Relaxed structures: Mn2CoO6

In Mn2CoO6, a fraction x of the O atoms was replaced by S. Every composition used one cell of 9 atoms with 6 of these sites, and the atoms and the lattice relaxed.

Mn2CoO6 (C2/m), spin-polarized, not the ground state, relaxed in r2SCAN+rVV10:
{"group": "C2/m", "cell": {"a": 11.98, "b": 2.84, "c": 5.497, "beta": 100.86}, "sites": [["Co", "2a", 0, 0, 0], ["Mn", "4i", 0.1657, 0.5, 0.3311], ["O", "4i", 0.0066, 0.5, 0.2257], ["O", "4i", 0.1576, 0, 0.1001], ["O", "4i", 0.1737, 0, 0.5619]]}

Mn2CoO6 (C2/m), spin-polarized, not the ground state, relaxed in rVV10:
{"group": "C2/m", "cell": {"a": 12.081, "b": 2.879, "c": 5.496, "beta": 99.73}, "sites": [["Co", "2a", 0, 0, 0], ["Mn", "4i", 0.1662, 0.5, 0.3292], ["O", "4i", 0.0072, 0.5, 0.2266], ["O", "4i", 0.16, 0, 0.0981], ["O", "4i", 0.1734, 0, 0.5637]]}

Mn2CoS2O4 (Cm), spin-polarized, relaxed in rVV10:
{"group": "Cm", "cell": {"a": 15.485, "b": 2.969, "c": 5.121, "beta": 91.09}, "sites": [["Co", "2a", 0.003, 0, 0.0321], ["Mn", "2a", 0.1597, 0.5, 0.9768], ["Mn", "2a", 0.3344, 0, 0.997], ["O", "2a", 0.0487, 0.5, 0.8321], ["O", "2a", 0.1183, 0, 0.1758], ["O", "2a", 0.2717, 0.5, 0.1506], ["O", "2a", 0.3952, 0.5, 0.8467], ["S", "2a", 0.2211, 0, 0.6759], ["S", "2a", 0.4479, 0, 0.3129]]}

Mn2CoS3O3 (Cm), spin-polarized, relaxed in rVV10:
{"group": "Cm", "cell": {"a": 13.461, "b": 3.078, "c": 6.181, "beta": 103.97}, "sites": [["Co", "2a", 0.0039, 0, 0.9943], ["Mn", "2a", 0.1768, 0.5, 0.3025], ["Mn", "2a", 0.3456, 0, 0.6407], ["O", "2a", 0.1599, 0, 0.1065], ["O", "2a", 0.3266, 0.5, 0.4359], ["O", "2a", 0.4862, 0, 0.777], ["S", "2a", 0.0015, 0.5, 0.2474], ["S", "2a", 0.1655, 0, 0.5812], ["S", "2a", 0.334, 0.5, 0.9146]]}

Mn2CoS5O (Cm), spin-polarized, relaxed in rVV10:
{"group": "Cm", "cell": {"a": 14.695, "b": 3.237, "c": 6.787, "beta": 107.92}, "sites": [["Co", "2a", 0.4943, 0.5, 0.0055], ["Mn", "2a", 0.1709, 0.5, 0.3107], ["Mn", "2a", 0.3482, 0, 0.6804], ["O", "2a", 0.4772, 0, 0.8084], ["S", "2a", 0.0053, 0.5, 0.2354], ["S", "2a", 0.1555, 0, 0.0562], ["S", "2a", 0.1749, 0, 0.5605], ["S", "2a", 0.3331, 0.5, 0.9164], ["S", "2a", 0.3407, 0.5, 0.4267]]}

Mn2CoS6 (C2/m), spin-polarized, relaxed in rVV10:
{"group": "C2/m", "cell": {"a": 14.69, "b": 3.353, "c": 6.7, "beta": 104.81}, "sites": [["Co", "2a", 0, 0, 0], ["Mn", "4i", 0.1646, 0.5, 0.329], ["S", "4i", 0.0021, 0.5, 0.2336], ["S", "4i", 0.1611, 0, 0.0845], ["S", "4i", 0.1681, 0, 0.5763]]}
